Relaxed structures: Ta2Pd

Films of Ta2Pd were cut with (001) or (100) faces. Each has the bulk's composition, and bare surfaces. The in-plane lattice was held at the bulk's, and all atoms relaxed.

Ta2Pd (P4/nmm), relaxed in rVV10 (our DFT code):
{"group": "P4/nmm", "origin": 2, "cell": {"a": 3.326, "c": 9.496}, "sites": [["Pd", "2c", 0.25, 0.25, 0.5856], ["Ta", "2c", 0.25, 0.25, 0.2643], ["Ta", "2c", 0.25, 0.25, 0.9148]]}

Ta2Pd (P4/nmm), relaxed in r2SCAN+D3(BJ)-ATM (our DFT code):
{"group": "P4/nmm", "origin": 2, "cell": {"a": 3.28, "c": 9.365}, "sites": [["Pd", "2c", 0.25, 0.25, 0.5851], ["Ta", "2c", 0.25, 0.25, 0.2658], ["Ta", "2c", 0.25, 0.25, 0.9147]]}

The (001) surface of Ta2Pd (P4/nmm), 9.3 Å film, relaxed in r2SCAN (our DFT code):
6
Lattice="3.2883 0 0 0 3.2883 0 0 0 20.7003" pbc="T T F"
Ta 1.644 0 6.592
Ta 0 1.644 8.154
Pd 1.644 0 9.574
Pd 0 1.644 11.127
Ta 1.644 0 12.547
Ta 0 1.644 14.108

The (001) surface of Ta2Pd (P4/nmm), 9.3 Å film, relaxed in PBEsol (VASP):
6
Lattice="3.2738 0 0 0 3.2738 0 0 0 20.7003" pbc="T T F"
Ta 1.637 0 6.624
Ta 0 1.637 8.175
Pd 1.637 0 9.589
Pd 0 1.637 11.111
Ta 1.637 0 12.525
Ta 0 1.637 14.077

The (001) surface of Ta2Pd (P4/nmm), 9.3 Å film, relaxed in rVV10 (our DFT code):
6
Lattice="3.3273 0 0 0 3.3273 0 0 0 20.7003" pbc="T T F"
Ta 1.664 0 6.527
Ta 0 1.664 8.109
Pd 1.664 0 9.561
Pd 0 1.664 11.139
Ta 1.664 0 12.592
Ta 0 1.664 14.174

The (001) surface of Ta2Pd (P4/nmm), 9.3 Å film, relaxed in r2SCAN+D3(BJ)-ATM (our DFT code):
6
Lattice="3.2797 0 0 0 3.2797 0 0 0 20.7003" pbc="T T F"
Ta 1.64 0 6.594
Ta 0 1.64 8.16
Pd 1.64 0 9.578
Pd 0 1.64 11.122
Ta 1.64 0 12.54
Ta 0 1.64 14.107

The (100) surface of Ta2Pd (P4/nmm), 8.2 Å film, relaxed in r2SCAN (our DFT code):
15
Lattice="3.2883 0 0 0 9.3812 0 0 0 19.5469" pbc="T T F"
Pd 1.644 3.797 6.503
Ta 1.644 0.807 6.64
Ta 1.644 7.025 6.702
Pd 0 5.434 7.993
Ta 0 2.517 8.107
Ta 0 8.588 8.145
Ta 1.644 0.811 9.773
Pd 1.644 3.92 9.773
Ta 1.644 6.806 9.773
Ta 0 2.517 11.44
Ta 0 8.588 11.401
Pd 0 5.434 11.554
Ta 1.644 7.025 12.845
Ta 1.644 0.807 12.907
Pd 1.644 3.797 13.044

The (100) surface of Ta2Pd (P4/nmm), 8.2 Å film, relaxed in PBEsol (VASP):
15
Lattice="3.2738 0 0 0 9.29 0 0 0 19.5469" pbc="T T F"
Pd 1.637 3.775 6.517
Ta 1.637 0.81 6.645
Ta 1.637 6.938 6.701
Pd 0 5.376 8.016
Ta 0 2.495 8.115
Ta 0 8.503 8.145
Ta 1.637 0.796 9.773
Pd 1.637 3.882 9.773
Ta 1.637 6.739 9.773
Ta 0 2.495 11.432
Ta 0 8.503 11.402
Pd 0 5.376 11.531
Ta 1.637 6.938 12.846
Ta 1.637 0.81 12.902
Pd 1.637 3.775 13.03

The (100) surface of Ta2Pd (P4/nmm), 8.2 Å film, relaxed in rVV10 (our DFT code):
15
Lattice="3.3273 0 0 0 9.4896 0 0 0 19.5469" pbc="T T F"
Pd 1.664 3.812 6.425
Ta 1.664 0.81 6.585
Ta 1.664 7.132 6.643
Pd 0 5.497 7.967
Ta 0 2.535 8.083
Ta 0 8.695 8.137
Ta 1.664 0.839 9.773
Pd 1.664 3.967 9.773
Ta 1.664 6.89 9.773
Ta 0 8.695 11.41
Ta 0 2.535 11.464
Pd 0 5.497 11.58
Ta 1.664 7.132 12.904
Ta 1.664 0.81 12.962
Pd 1.664 3.812 13.122

The (100) surface of Ta2Pd (P4/nmm), 8.2 Å film, relaxed in r2SCAN+D3(BJ)-ATM (our DFT code):
15
Lattice="3.2797 0 0 0 9.3649 0 0 0 19.5469" pbc="T T F"
Pd 1.64 3.798 6.508
Ta 1.64 0.808 6.641
Ta 1.64 7.006 6.704
Pd 0 5.422 8.006
Ta 0 2.513 8.11
Ta 0 8.572 8.147
Ta 1.64 0.808 9.773
Pd 1.64 3.911 9.773
Ta 1.64 6.795 9.773
Ta 0 2.513 11.437
Ta 0 8.572 11.4
Pd 0 5.422 11.541
Ta 1.64 7.006 12.843
Ta 1.64 0.808 12.906
Pd 1.64 3.798 13.039
